Relaxed structures: In3Al2PAs4

Films of In3Al2PAs4 with (11-20) faces were cut to different thicknesses. Each has the bulk's composition, and bare surfaces. Indices refer to the conventional cell of the ordered crystal (R3m). The in-plane lattice was held at the bulk's, and all atoms relaxed.

In3Al2PAs4 (R3m), relaxed in PBE (VASP):
{"group": "R3m", "cell": {"a": 4.207, "c": 51.785}, "sites": [["Al", "3a", 0, 0, 0.049], ["Al", "3a", 0, 0, 0.653], ["As", "3a", 0, 0, 0.001], ["As", "3a", 0, 0, 0.2015], ["As", "3a", 0, 0, 0.6053], ["As", "3a", 0, 0, 0.7978], ["In", "3a", 0, 0, 0.2529], ["In", "3a", 0, 0, 0.4453], ["In", "3a", 0, 0, 0.8491], ["P", "3a", 0, 0, 0.3952]]}

The (11-20) surface of In3Al2PAs4 (R3m), 4.2 Å film, relaxed in PBE (VASP):
20
Lattice="17.4318 0 0 -1.0153 7.2155 0 0 0 15.1034" pbc="T T F"
As 14.16 0.727 6.131
As 6.811 1.858 6.102
As 9.966 4.894 6.096
As -0.388 3.531 6.399
P 2.561 6.213 6.588
Al 16.274 1.341 7.227
In 9.123 2.622 7.195
In 12.285 5.655 7.169
Al 1.789 4.128 7.346
In 4.891 6.913 7.342
Al 2.297 0.52 7.757
In 5.399 3.305 7.761
In 12.793 2.047 7.935
Al 15.766 4.949 7.876
In 8.615 6.229 7.908
P 3.068 2.605 8.516
As -0.896 7.139 8.705
As 10.473 1.286 9.007
As 13.652 4.335 8.972
As 6.303 5.465 9.002

The (11-20) surface of In3Al2PAs4 (R3m), 6.3 Å film, relaxed in PBE (VASP):
30
Lattice="17.4318 0 0 -1.0153 7.2155 0 0 0 17.2069" pbc="T T F"
As 14.078 0.877 6.148
As 6.515 2.158 6.142
As 9.788 5.117 6.122
As -0.459 3.623 6.384
P 2.34 6.359 6.53
In 12.321 5.624 6.746
In 9.06 2.649 6.763
In 4.808 6.927 6.841
Al 16.343 1.311 6.974
Al 1.83 4.119 7.089
Al 2.622 0.163 8.603
As 10.475 1.31 8.603
In 13.178 1.661 8.603
P 3.015 2.657 8.603
In 5.639 2.969 8.603
As 13.687 4.28 8.603
Al 16.179 4.541 8.603
As 6.281 5.567 8.603
In 8.981 5.887 8.603
As -0.892 7.079 8.603
Al 1.83 4.119 10.118
Al 16.343 1.311 10.232
In 9.06 2.649 10.444
In 4.808 6.927 10.366
In 12.321 5.624 10.461
P 2.34 6.359 10.677
As -0.459 3.623 10.823
As 14.078 0.877 11.059
As 6.515 2.158 11.065
As 9.788 5.117 11.084

The (11-20) surface of In3Al2PAs4 (R3m), 8.4 Å film, relaxed in PBE (VASP):
40
Lattice="17.4318 0 0 -1.0153 7.2155 0 0 0 19.3103" pbc="T T F"
As 6.498 2.137 6.044
As 9.787 5.114 6.025
As 14.14 0.857 6.07
As -0.459 3.628 6.434
P 2.333 6.355 6.636
In 8.993 2.707 6.816
In 12.273 5.678 6.818
In 4.778 6.989 6.986
Al 16.321 1.344 7.1
Al 1.772 4.15 7.286
In 13.067 1.756 8.362
In 5.572 3.06 8.396
In 8.881 5.99 8.395
Al 16.071 4.624 8.526
Al 2.592 0.227 8.61
As 10.415 1.375 8.608
P 2.992 2.693 8.695
As 13.604 4.337 8.66
As 6.228 5.615 8.686
As -0.916 7.127 8.701
As 6.736 2.007 10.624
As -0.408 3.52 10.61
P 2.484 6.3 10.615
As 14.111 0.73 10.65
Al 2.084 3.834 10.7
As 9.908 4.983 10.702
Al 16.579 1.016 10.784
In 9.389 2.382 10.915
In 12.559 5.363 10.948
In 5.064 6.667 10.914
Al 2.279 0.543 12.025
Al 15.813 4.951 12.21
In 5.286 3.381 12.324
In 12.781 2.07 12.492
In 8.485 6.315 12.495
P 2.841 2.748 12.674
As 0.048 0.02 12.877
As 13.632 4.465 13.24
As 10.295 1.506 13.286
As 5.99 5.745 13.266
